Relaxed structures: K2NiF4

One point defect at a time was put into K2NiF4: F vacancy (2-fold site); K vacancy; Ni vacancy. The perfect cell has 28 atoms. Its lattice was held, and the atoms relaxed.

A neutral F vacancy (2-fold site) in K2NiF4 (I4/mmm), 28-atom cell, spin-polarized, relaxed in PBE (VASP):
27
Lattice="2.0328 -2.0328 6.6169 -8.1306 0.0001 -0.0002 0.0001 -8.1306 0.0002" pbc="T T T"
Ni -4.059 -4.065 0.014
Ni 0 -0.006 0.014
F -0.006 -6.063 0.06
F -6.133 -4.059 0.059
F -1.989 -4.066 0.137
Ni 0.003 -4.068 0.093
F 0.001 -2.076 0.137
K -6.03 -6.166 1.81
K -2.107 -6.177 1.908
K -6.019 -1.958 1.908
K -2.108 -1.957 1.936
F -4.067 -8.128 1.996
F 0.001 -8.128 2.036
F -4.068 -4.066 2.035
F -6.17 -6.026 4.3
F -1.988 -2.077 4.544
F -2.001 -6.072 4.593
F -6.124 -2.064 4.593
K -4.14 -8.056 4.706
K 0.065 -8.06 4.699
K -4.136 -4.13 4.699
K 0.069 -4.134 4.819
F -2.021 -8.138 6.558
F -2.026 -4.064 6.615
F -4.058 -2.044 6.558
Ni -2.026 -2.039 6.555
F -0.001 -2.039 6.615

A neutral K vacancy in K2NiF4 (I4/mmm), 28-atom cell, spin-polarized, relaxed in PBE (VASP):
27
Lattice="2.0328 -2.0328 6.6169 -8.1306 0.0001 -0.0002 0.0001 -8.1306 0.0002" pbc="T T T"
F -2.031 -8.082 0.011
F -0.006 -6.1 0.022
F -6.096 -4.059 0.022
F -4.113 -2.034 0.011
Ni -4.051 -0.014 0.001
F -6.099 -8.133 0.07
F -4.063 -6.097 0.07
F -0.031 -4.035 1.868
K -1.998 -2.067 1.893
F -4.034 -8.162 1.979
F -0.027 -8.156 1.97
K -6.154 -6.042 1.976
K -1.983 -6.043 1.988
F -4.04 -4.038 1.97
K -6.153 -2.082 1.987
F -5.984 -6.212 4.607
F -2.14 -6.213 4.642
F -5.983 -1.925 4.641
K -0.019 -8.163 4.685
K -4.053 -8.142 4.687
K -4.033 -4.046 4.684
F -2.138 -1.927 4.662
Ni -6.116 -6.08 6.545
Ni -2.02 -6.085 6.591
F -0.005 -6.145 6.576
F -6.051 -4.06 6.575
Ni 2.02 -2.045 6.591

A neutral Ni vacancy in K2NiF4 (I4/mmm), 28-atom cell, spin-polarized, relaxed in PBE (VASP):
{"group": "C2/m", "cell": {"a": 11.499, "b": 11.498, "c": 7.214, "beta": 113.49}, "sites": [["F", "4i", 0.0659, 0.5, 0.2957], ["F", "4i", 0.0983, 0, 0.3635], ["F", "8j", 0.1239, 0.3766, 0.0057], ["F", "8j", 0.1389, 0.1402, 0.0063], ["F", "8j", 0.1748, 0.2507, 0.7145], ["K", "4i", 0.1626, 0, 0.7326], ["K", "4i", 0.1884, 0.5, 0.7014], ["K", "8j", 0.072, 0.2322, 0.2871], ["Ni", "2b", 0, 0.5, 0], ["Ni", "4e", 0.25, 0.25, 0]]}
